Relaxed structures: YZn6Ga2

In YZn6Ga2, one Y atom in 4 was replaced by Ca, Ti or La. All runs used one cell of 36 atoms, in which the atoms and the lattice relaxed.

YZn6Ga2 (P4/mmm), relaxed in HSE03:
{"group": "P4/mmm", "cell": {"a": 4.077, "c": 9.171}, "sites": [["Ga", "2h", 0.5, 0.5, 0.1328], ["Y", "1a", 0, 0, 0], ["Zn", "1b", 0, 0, 0.5], ["Zn", "1d", 0.5, 0.5, 0.5], ["Zn", "4i", 0, 0.5, 0.2989]]}

YZn6Ga2 (P4/mmm), relaxed in HSE06:
{"group": "P4/mmm", "cell": {"a": 4.074, "c": 9.15}, "sites": [["Ga", "2h", 0.5, 0.5, 0.1329], ["Y", "1a", 0, 0, 0], ["Zn", "1b", 0, 0, 0.5], ["Zn", "1d", 0.5, 0.5, 0.5], ["Zn", "4i", 0, 0.5, 0.2989]]}

Ca substituting for Y in YZn6Ga2 (P4/mmm), 1 in 4, relaxed in r2SCAN:
{"group": "I4/mmm", "cell": {"a": 8.071, "c": 18.092}, "sites": [["Ca", "2a", 0, 0, 0], ["Ga", "16m", 0.248, 0.248, 0.4322], ["Y", "2b", 0, 0, 0.5], ["Y", "4c", 0, 0.5, 0], ["Zn", "4d", 0, 0.5, 0.25], ["Zn", "4e", 0, 0, 0.2465], ["Zn", "8f", 0.25, 0.25, 0.25], ["Zn", "16n", 0, 0.247, 0.3478], ["Zn", "16n", 0, 0.253, 0.1496]]}

Ca substituting for Y in YZn6Ga2 (P4/mmm), 1 in 4, relaxed in PBEsol:
{"group": "I4/mmm", "cell": {"a": 8.011, "c": 18.022}, "sites": [["Ca", "2a", 0, 0, 0], ["Ga", "16m", 0.248, 0.248, 0.4325], ["Y", "2b", 0, 0, 0.5], ["Y", "4c", 0, 0.5, 0], ["Zn", "4d", 0, 0.5, 0.25], ["Zn", "4e", 0, 0, 0.2466], ["Zn", "8f", 0.25, 0.25, 0.25], ["Zn", "16n", 0, 0.247, 0.348], ["Zn", "16n", 0, 0.2534, 0.1495]]}

Ca substituting for Y in YZn6Ga2 (P4/mmm), 1 in 4, relaxed in HSE06:
{"group": "I4/mmm", "cell": {"a": 8.167, "c": 18.368}, "sites": [["Ca", "2a", 0, 0, 0], ["Ga", "16m", 0.2473, 0.2473, 0.433], ["Y", "2b", 0, 0, 0.5], ["Y", "4c", 0, 0.5, 0], ["Zn", "4d", 0, 0.5, 0.25], ["Zn", "4e", 0, 0, 0.2464], ["Zn", "8f", 0.25, 0.25, 0.25], ["Zn", "16n", 0, 0.2469, 0.349], ["Zn", "16n", 0, 0.2531, 0.148]]}

Ti substituting for Y in YZn6Ga2 (P4/mmm), 1 in 4, relaxed in r2SCAN:
{"group": "I4mm", "cell": {"a": 7.918, "c": 18.388}, "sites": [["Ga", "8c", 0.2373, 0.2373, 0.0672], ["Ga", "8c", 0.2425, 0.2425, 0.9359], ["Ti", "2a", 0, 0, 0.9764], ["Y", "2a", 0, 0, 0.4991], ["Y", "4b", 0, 0.5, 0.0033], ["Zn", "2a", 0, 0, 0.2557], ["Zn", "2a", 0, 0, 0.7415], ["Zn", "4b", 0, 0.5, 0.2541], ["Zn", "8c", 0.2494, 0.2494, 0.7516], ["Zn", "8d", 0, 0.2439, 0.8481], ["Zn", "8d", 0, 0.2498, 0.1567], ["Zn", "8d", 0, 0.2549, 0.3539], ["Zn", "8d", 0, 0.2567, 0.6476]]}

Ti substituting for Y in YZn6Ga2 (P4/mmm), 1 in 4, relaxed in PBEsol:
{"group": "I4mm", "cell": {"a": 7.856, "c": 18.348}, "sites": [["Ga", "8c", 0.2356, 0.2356, 0.0668], ["Ga", "8c", 0.2426, 0.2426, 0.936], ["Ti", "2a", 0, 0, 0.9786], ["Y", "2a", 0, 0, 0.4991], ["Y", "4b", 0, 0.5, 0.003], ["Zn", "2a", 0, 0, 0.2562], ["Zn", "2a", 0, 0, 0.7412], ["Zn", "4b", 0, 0.5, 0.2541], ["Zn", "8c", 0.2487, 0.2487, 0.7516], ["Zn", "8d", 0, 0.2436, 0.8483], ["Zn", "8d", 0, 0.2501, 0.1574], ["Zn", "8d", 0, 0.2551, 0.3539], ["Zn", "8d", 0, 0.2566, 0.6466]]}

Ti substituting for Y in YZn6Ga2 (P4/mmm), 1 in 4, relaxed in HSE06:
{"group": "I4mm", "cell": {"a": 7.994, "c": 18.709}, "sites": [["Ga", "8c", 0.2356, 0.2356, 0.0664], ["Ga", "8c", 0.2411, 0.2411, 0.9368], ["Ti", "2a", 0, 0, 0.9747], ["Y", "2a", 0, 0, 0.498], ["Y", "4b", 0, 0.5, 0.0039], ["Zn", "2a", 0, 0, 0.2563], ["Zn", "2a", 0, 0, 0.7405], ["Zn", "4b", 0, 0.5, 0.2544], ["Zn", "8c", 0.2494, 0.2494, 0.7516], ["Zn", "8d", 0, 0.2439, 0.8488], ["Zn", "8d", 0, 0.2496, 0.1563], ["Zn", "8d", 0, 0.2563, 0.3558], ["Zn", "8d", 0, 0.2572, 0.6457]]}

La substituting for Y in YZn6Ga2 (P4/mmm), 1 in 4, relaxed in r2SCAN:
{"group": "I4/mmm", "cell": {"a": 8.163, "c": 17.808}, "sites": [["Ga", "16m", 0.2458, 0.2458, 0.431], ["La", "2a", 0, 0, 0], ["Y", "2b", 0, 0, 0.5], ["Y", "4c", 0, 0.5, 0], ["Zn", "4d", 0, 0.5, 0.25], ["Zn", "4e", 0, 0, 0.2433], ["Zn", "8f", 0.25, 0.25, 0.25], ["Zn", "16n", 0, 0.2445, 0.346], ["Zn", "16n", 0, 0.2564, 0.1497]]}

La substituting for Y in YZn6Ga2 (P4/mmm), 1 in 4, relaxed in PBEsol:
{"group": "I4/mmm", "cell": {"a": 8.081, "c": 17.828}, "sites": [["Ga", "16m", 0.2459, 0.2459, 0.4318], ["La", "2a", 0, 0, 0], ["Y", "2b", 0, 0, 0.5], ["Y", "4c", 0, 0.5, 0], ["Zn", "4d", 0, 0.5, 0.25], ["Zn", "4e", 0, 0, 0.2436], ["Zn", "8f", 0.25, 0.25, 0.25], ["Zn", "16n", 0, 0.2445, 0.3464], ["Zn", "16n", 0, 0.2561, 0.1494]]}

La substituting for Y in YZn6Ga2 (P4/mmm), 1 in 4, relaxed in HSE03:
{"group": "I4/mmm", "cell": {"a": 8.232, "c": 18.23}, "sites": [["Ga", "16m", 0.2459, 0.2459, 0.4325], ["La", "2a", 0, 0, 0], ["Y", "2b", 0, 0, 0.5], ["Y", "4c", 0, 0.5, 0], ["Zn", "4d", 0, 0.5, 0.25], ["Zn", "4e", 0, 0, 0.2444], ["Zn", "8f", 0.25, 0.25, 0.25], ["Zn", "16n", 0, 0.2449, 0.348], ["Zn", "16n", 0, 0.2556, 0.1481]]}

La substituting for Y in YZn6Ga2 (P4/mmm), 1 in 4, relaxed in HSE06:
{"group": "I4/mmm", "cell": {"a": 8.224, "c": 18.196}, "sites": [["Ga", "16m", 0.2459, 0.2459, 0.4325], ["La", "2a", 0, 0, 0], ["Y", "2b", 0, 0, 0.5], ["Y", "4c", 0, 0.5, 0], ["Zn", "4d", 0, 0.5, 0.25], ["Zn", "4e", 0, 0, 0.2443], ["Zn", "8f", 0.25, 0.25, 0.25], ["Zn", "16n", 0, 0.2449, 0.348], ["Zn", "16n", 0, 0.2557, 0.1481]]}
